Crystal record: HfZrN2 (P-6m2)

HfZrN2 was derived from HfTiN2 (P-6m2; itself made from HfC by substitution) by replacing Ti by Zr.

The geometry is from PBE (VASP, 520 eV cutoff) under symmetry constraints. Values from the machine-learned potential PET-OMat-S follow a separate relaxation.

Computing times, on virtual CPUs of a shared server
Method | k-points | One run
PBE (VASP) | 15×15×7 | 60 s on 1 CPU
rSCAN (VASP) | 15×15×7 | 3.8 min on 1 CPU
PET-OMat-S | n/a | under 1 s on 1 CPU
One run is the wall time to compute the 4-atom cell from scratch, at fixed geometry with those k-points, plus any analysis of its bands, orbitals and charges, which differs between methods.

The Fermi velocity is from interpolated bands, which at times puts it 10 to 20% too low. The density of states is a broadened average over interpolated bands, and can be 20% or more from the value at the Fermi level itself.

The crystal is hexagonal (P-6m2). Its primitive cell in extended XYZ format, in Å:
4
Lattice="3.1705 0 0 -1.5853 2.7457 0 0 0 5.472" pbc="T T T"
N 0 0 4.082
N 0 0 1.39
Zr 0 1.831 0
Hf 1.585 0.915 2.736

At 0 K, PET-OMat-S finds no imaginary vibration in a supercell of 32 atoms.

Formation energy (eV/atom): PBE gives −1.720, PET-OMat-S gives −1.774
Volume per atom (Å³): PBE gives 11.91, PET-OMat-S gives 11.94
Bulk modulus (GPa): PET-OMat-S gives 237
Density of states at E_F (states/eV per atom): PBE gives 0.29
Mean Fermi velocity (10⁵ m/s): PBE gives 4.6

It has no band gap in PBE, and the states at the Fermi level are mainly Zr d and Hf d. With 20×20×10 k-points in place of 15×15×7, PBE gives a density of states at E_F of 0.25 states/eV per atom and a mean Fermi velocity of 6.3 × 10⁵ m/s.